Relaxed structures: MgHg2

The outermost plane of Hg on both faces of a (001) film of MgHg2 was replaced by Ag, Cd or Pb. The film has 12 atoms in its cell. They relaxed, at the in-plane lattice that an earlier step gave it.

A (001) film of MgHg2, about 14 Å thick (on the ordered crystal's own axes), relaxed in PBEsol:
12
Lattice="3.302 0 0 -1.651 5.6867 0 0 0 25.0419" pbc="T T F"
Hg 0 5.137 6.465
Mg 0 1.631 7.5
Hg 1.651 3.67 8.666
Hg 1.651 0.379 9.688
Mg 0 2.496 10.875
Hg 1.651 4.683 11.956
Hg 1.651 1.339 13.086
Mg 0 3.527 14.167
Hg 1.651 5.644 15.354
Hg 1.651 2.353 16.376
Mg 0 4.392 17.542
Hg 0 0.885 18.577

A (001) film of MgHg2, about 14 Å thick (on the ordered crystal's own axes), with Ag for the outermost Hg, relaxed in PBEsol:
12
Lattice="3.302 0 0 -1.651 5.6867 0 0 0 25.1434" pbc="T T F"
Ag 0 5.238 6.956
Mg 0 1.714 7.388
Hg 1.651 3.7 8.685
Hg 1.651 0.469 9.77
Mg 0 2.566 10.917
Hg 1.651 4.7 12.009
Hg 1.651 1.323 13.134
Mg 0 3.457 14.227
Hg 1.651 5.554 15.373
Hg 1.651 2.322 16.458
Mg 0 4.309 17.756
Ag 0 0.785 18.188

A (001) film of MgHg2, about 14 Å thick (on the ordered crystal's own axes), with Cd for the outermost Hg, relaxed in PBEsol:
12
Lattice="3.302 0 0 -1.651 5.6867 0 0 0 25.1434" pbc="T T F"
Cd 0 4.796 6.703
Mg 0 1.526 7.341
Hg 1.651 3.427 8.823
Hg 1.651 0.317 9.588
Mg 0 2.308 11.033
Hg 1.651 4.697 11.846
Hg 1.651 1.325 13.298
Mg 0 3.715 14.11
Hg 0 0.019 15.555
Hg 1.651 2.596 16.32
Mg 0 4.497 17.802
Cd 0 1.227 18.44

A (001) film of MgHg2, about 14 Å thick (on the ordered crystal's own axes), with Pb for the outermost Hg, relaxed in PBEsol:
12
Lattice="3.302 0 0 -1.651 5.6867 0 0 0 25.1434" pbc="T T F"
Pb 0 4.738 6.483
Mg 0 1.617 7.411
Hg 1.651 3.51 8.975
Hg 1.651 0.341 9.545
Mg 0 2.277 11.08
Hg 1.651 4.696 11.883
Hg 1.651 1.326 13.261
Mg 0 3.746 14.064
Hg 1.651 5.682 15.598
Hg 1.651 2.512 16.168
Mg 0 4.405 17.733
Pb 0 1.285 18.66
